Crystal record: Cu2O3 (Fdd2)

Cu2O3 was modelled from Ag2O3 (Fdd2) by replacing Ag by Cu.

How was it computed?
Structure relaxed by r2SCAN in the program VASP. Also run on that structure: the hybrid HSE06 (VASP). Relaxed separately: PBEsol (VASP).

Computing times, on virtual CPUs of a shared Intel Xeon server
Method | k-points | One run
r2SCAN (VASP) | 7×7×7 | 5.3 min on 2 CPUs
PBEsol (VASP) | 7×7×7 | 2.2 min on 1 CPU
mBJ (VASP) | 7×7×7 | 12 min on 1 CPU
PBE0 (VASP) | 4×4×4 | 6.5 min on 16 CPUs
HSE06 (VASP) | 4×4×4 | 6.2 min on 16 CPUs
One run is the wall time to compute the 10-atom cell from scratch, at fixed geometry with those k-points, plus any analysis of its bands, orbitals and charges, which differs between methods.

The thermal expansion is from quasi-harmonic theory to first order, for the perfect crystal. Against 74 measured crystals, r2SCAN's mean coefficient was typically 10% off, and one time in ten 30% or more. PBEsol's was no worse, at 9% and 21%. The phonons were computed in supercells, with k-meshes of their own. The learned potential's expansion is only a rough guide: typically 10% off PBEsol's, and at times a third or more.

Where are the atoms?
{"space_group": "Fdd2 (No. 43)", "abc_angstrom": [9.617, 11.955, 3.412], "angles": [90, 90, 90], "sites": [["O", "8a", 0, 0, 0.9183], ["O", "16b", 0.0183, 0.1681, 0.3805], ["Cu", "16b", 0.1335, 0.0472, 0.2499]]}

What does the calculation predict?
Method | Band gap (eV) | Formation energy (eV/atom) | Volume per atom (Å³) | Mean linear thermal expansion coefficient at 300 K (10⁻⁶/K)
r2SCAN | 0.32 | −0.563 | 9.81 | 5.81
HSE06 | 1.43 | n/a | n/a | n/a
PBEsol | 0.08 | −0.475 | 9.73 | 5.96

In r2SCAN the valence edge is mainly O p; the conduction edge is mainly Cu d and O p. In GPAW, PBEsol gives a formation energy of −0.394 eV/atom (while in VASP it gives −0.475 eV/atom). LDA in the program Quantum ESPRESSO disagrees on the formation energy, giving −0.707 eV/atom.

What is known of its stability?
At 0 K, r2SCAN finds no imaginary vibration at the zone centre.